Relaxed structures: Ge5Si2

One point defect at a time was put into Ge5Si2: Ge vacancy (site 1 of 10); Ge vacancy (site 3 of 10). The perfect cell has 42 atoms. Its lattice was held, and the atoms relaxed.

A neutral Ge vacancy (site 1 of 10) in Ge5Si2 (R3m), 42-atom cell, relaxed in r2SCAN:
41
Lattice="-5.9419 -3.4306 0 5.9419 -3.4306 0 1.9806 1.1435 22.6262" pbc="T T T"
Ge 0.02 0.012 2.208
Ge -1.971 -3.422 2.388
Ge 1.993 -3.426 2.388
Ge -3.965 -2.289 3.2
Ge 0.013 -2.257 3.187
Ge 3.994 -2.291 3.187
Si -3.971 -2.293 5.63
Si 0.008 -2.259 5.623
Si 3.99 -2.294 5.623
Si 0.007 -4.559 6.375
Si -1.979 -1.143 6.376
Si 1.997 -1.144 6.375
Ge 0.003 -4.564 8.803
Ge -1.981 -1.144 8.804
Ge 1.991 -1.145 8.803
Ge -1.978 -3.428 9.679
Ge 1.984 -3.43 9.679
Ge 0.004 0.003 9.664
Si -1.984 -3.43 12.095
Si 1.98 -3.433 12.095
Si 0 0 12.084
Ge -3.964 -2.289 12.906
Ge -0.002 -2.286 12.891
Ge 3.961 -2.289 12.891
Ge -3.968 -2.291 15.392
Ge -0.006 -2.289 15.367
Ge 3.957 -2.291 15.367
Ge -1.979 -1.143 16.249
Ge -0.016 -4.57 16.25
Ge 1.976 -1.159 16.25
Si -0.02 -4.574 18.673
Si 1.971 -1.161 18.673
Si -1.985 -1.146 18.672
Ge 1.97 -3.47 19.486
Ge -2.02 -3.42 19.486
Ge 0.015 0.009 19.472
Ge 1.968 -3.774 22.006
Ge -2.284 -3.27 22.006
Ge 0.28 0.162 21.978
Ge -0.009 -2.287 22.565
Ge 3.957 -2.295 22.565

A neutral Ge vacancy (site 1 of 10) in Ge5Si2 (R3m), 42-atom cell, relaxed in PBEsol:
41
Lattice="-5.9391 -3.4289 0 5.9391 -3.4289 0 1.9797 1.143 22.6054" pbc="T T T"
Ge 0.009 0.005 2.028
Ge -1.974 -3.426 2.377
Ge 1.985 -3.425 2.377
Ge -4.003 -2.311 3.18
Ge 4.018 -2.312 3.175
Ge 0.007 -2.222 3.175
Si -3.976 -2.296 5.612
Si 0.004 -2.258 5.609
Si 3.985 -2.296 5.609
Si 0.004 -4.558 6.359
Si -1.984 -1.146 6.359
Si 1.994 -1.147 6.359
Ge 0.002 -4.562 8.787
Ge -1.982 -1.145 8.788
Ge 1.989 -1.146 8.787
Ge -1.979 -3.426 9.669
Ge 1.982 -3.43 9.669
Ge 0.004 0.002 9.651
Si -1.982 -3.428 12.086
Si 1.979 -3.432 12.086
Si 0.002 0.001 12.074
Ge -3.961 -2.287 12.902
Ge -0.001 -2.284 12.882
Ge 3.96 -2.287 12.882
Ge -3.964 -2.289 15.391
Ge -0.002 -2.286 15.36
Ge 3.958 -2.288 15.36
Ge -0.014 -4.565 16.256
Ge 1.979 -1.159 16.256
Ge -1.972 -1.139 16.254
Si -0.015 -4.569 18.678
Si 1.975 -1.157 18.678
Si -1.977 -1.141 18.678
Ge 1.975 -3.464 19.495
Ge -2.013 -3.415 19.495
Ge 0.022 0.013 19.489
Ge 1.973 -3.847 22.017
Ge -2.345 -3.226 22.017
Ge 0.346 0.2 22.004
Ge -0.005 -2.289 22.522
Ge 3.954 -2.289 22.522
